Relaxed structures: ZrCo3B2

In ZrCo3B2, one B atom in 12 was replaced by C or Ga. All runs used one cell of 36 atoms, in which the atoms and the lattice relaxed.

ZrCo3B2 (P6/mmm), relaxed in r2SCAN:
{"group": "P6/mmm", "cell": {"a": 4.824, "c": 3.021}, "sites": [["B", "2c", "1/3", "2/3", 0], ["Co", "3g", 0, 0.5, 0.5], ["Zr", "1a", 0, 0, 0]]}

ZrCo3B2 (P6/mmm), relaxed in r2SCAN+SOC:
{"group": "P6/mmm", "cell": {"a": 4.823, "c": 3.022}, "sites": [["B", "2c", "1/3", "2/3", 0], ["Co", "3g", 0, 0.5, 0.5], ["Zr", "1a", 0, 0, 0]]}

ZrCo3B2 (P6/mmm), relaxed in HSE06:
{"group": "P6/mmm", "cell": {"a": 4.87, "c": 2.917}, "sites": [["B", "2c", "1/3", "2/3", 0], ["Co", "3g", 0, 0.5, 0.5], ["Zr", "1a", 0, 0, 0]]}

C substituting for B in ZrCo3B2 (P6/mmm), 1 in 12, relaxed in r2SCAN:
{"group": "R32", "cell": {"a": 8.364, "c": 18.015}, "sites": [["B", "3a", 0, 0, 0], ["B", "6c", 0, 0, 0.1655], ["B", "6c", 0, 0, 0.3353], ["B", "9d", 0, 0.3389, 0], ["B", "9e", 0, 0.3422, 0.5], ["C", "3b", 0, 0, 0.5], ["Co", "18f", 0.0003, 0.1676, 0.9184], ["Co", "18f", 0.0008, 0.1661, 0.2502], ["Co", "18f", 0.001, 0.166, 0.4214], ["Zr", "9d", 0, 0.6651, 0], ["Zr", "9e", 0, 0.663, 0.5]]}

C substituting for B in ZrCo3B2 (P6/mmm), 1 in 12, relaxed in PBEsol:
{"group": "R32", "cell": {"a": 8.331, "c": 17.95}, "sites": [["B", "3a", 0, 0, 0], ["B", "6c", 0, 0, 0.1655], ["B", "6c", 0, 0, 0.3355], ["B", "9d", 0, 0.3394, 0], ["B", "9e", 0, 0.3431, 0.5], ["C", "3b", 0, 0, 0.5], ["Co", "18f", 0.0003, 0.1677, 0.9185], ["Co", "18f", 0.0007, 0.1659, 0.2503], ["Co", "18f", 0.001, 0.1661, 0.4216], ["Zr", "9d", 0, 0.6651, 0], ["Zr", "9e", 0, 0.6633, 0.5]]}

C substituting for B in ZrCo3B2 (P6/mmm), 1 in 12, relaxed in r2SCAN+SOC:
{"group": "R32", "cell": {"a": 8.362, "c": 18.022}, "sites": [["B", "3a", 0, 0, 0], ["B", "6c", 0, 0, 0.1655], ["B", "6c", 0, 0, 0.3353], ["B", "9d", 0, 0.3389, 0], ["B", "9e", 0, 0.3422, 0.5], ["C", "3b", 0, 0, 0.5], ["Co", "18f", 0.0003, 0.1676, 0.9184], ["Co", "18f", 0.0008, 0.1661, 0.2502], ["Co", "18f", 0.001, 0.166, 0.4214], ["Zr", "9d", 0, 0.6651, 0], ["Zr", "9e", 0, 0.663, 0.5]]}

C substituting for B in ZrCo3B2 (P6/mmm), 1 in 12, relaxed in HSE06:
{"group": "R32", "cell": {"a": 8.433, "c": 17.444}, "sites": [["B", "3a", 0, 0, 0], ["B", "6c", 0, 0, 0.1655], ["B", "6c", 0, 0, 0.3347], ["B", "9d", 0, 0.34, 0], ["B", "9e", 0, 0.3413, 0.5], ["C", "3b", 0, 0, 0.5], ["Co", "18f", 0.0004, 0.1679, 0.0813], ["Co", "18f", 0.001, 0.1652, 0.4214], ["Co", "18f", 0.0013, 0.1663, 0.2497], ["Zr", "9d", 0, 0.6651, 0], ["Zr", "9e", 0, 0.6627, 0.5]]}

Ga substituting for B in ZrCo3B2 (P6/mmm), 1 in 12, relaxed in r2SCAN:
{"group": "R32", "cell": {"a": 8.433, "c": 18.233}, "sites": [["B", "3a", 0, 0, 0], ["B", "6c", 0, 0, 0.1718], ["B", "6c", 0, 0, 0.3258], ["B", "9d", 0, 0.302, 0], ["B", "9e", 0, 0.2989, 0.5], ["Co", "18f", 0.0013, 0.1722, 0.7507], ["Co", "18f", 0.003, 0.1728, 0.5989], ["Co", "18f", 0.0049, 0.1673, 0.091], ["Ga", "3b", 0, 0, 0.5], ["Zr", "9d", 0, 0.6742, 0], ["Zr", "9e", 0, 0.6577, 0.5]]}

Ga substituting for B in ZrCo3B2 (P6/mmm), 1 in 12, relaxed in PBEsol:
{"group": "R32", "cell": {"a": 8.401, "c": 18.166}, "sites": [["B", "3a", 0, 0, 0], ["B", "6c", 0, 0, 0.172], ["B", "6c", 0, 0, 0.3257], ["B", "9d", 0, 0.3001, 0], ["B", "9e", 0, 0.2998, 0.5], ["Co", "18f", 0.0011, 0.1723, 0.7507], ["Co", "18f", 0.0026, 0.1727, 0.5988], ["Co", "18f", 0.0046, 0.1672, 0.0911], ["Ga", "3b", 0, 0, 0.5], ["Zr", "9d", 0, 0.6742, 0], ["Zr", "9e", 0, 0.6584, 0.5]]}

Ga substituting for B in ZrCo3B2 (P6/mmm), 1 in 12, relaxed in r2SCAN+SOC:
{"group": "R32", "cell": {"a": 8.431, "c": 18.244}, "sites": [["B", "3a", 0, 0, 0], ["B", "6c", 0, 0, 0.1717], ["B", "6c", 0, 0, 0.3258], ["B", "9d", 0, 0.3022, 0], ["B", "9e", 0, 0.299, 0.5], ["Co", "18f", 0.0013, 0.1722, 0.7507], ["Co", "18f", 0.003, 0.1728, 0.5988], ["Co", "18f", 0.0049, 0.1673, 0.0909], ["Ga", "3b", 0, 0, 0.5], ["Zr", "9d", 0, 0.6741, 0], ["Zr", "9e", 0, 0.6575, 0.5]]}

Ga substituting for B in ZrCo3B2 (P6/mmm), 1 in 12, relaxed in HSE06:
{"group": "R32", "cell": {"a": 8.43, "c": 18.015}, "sites": [["B", "3a", 0, 0, 0], ["B", "6c", 0, 0, 0.1716], ["B", "6c", 0, 0, 0.3252], ["B", "9d", 0, 0.3025, 0], ["B", "9e", 0, 0.2926, 0.5], ["Co", "18f", 0.0022, 0.1729, 0.7512], ["Co", "18f", 0.0037, 0.1735, 0.6002], ["Co", "18f", 0.0057, 0.1671, 0.0919], ["Ga", "3b", 0, 0, 0.5], ["Zr", "9d", 0, 0.6722, 0], ["Zr", "9e", 0, 0.6562, 0.5]]}
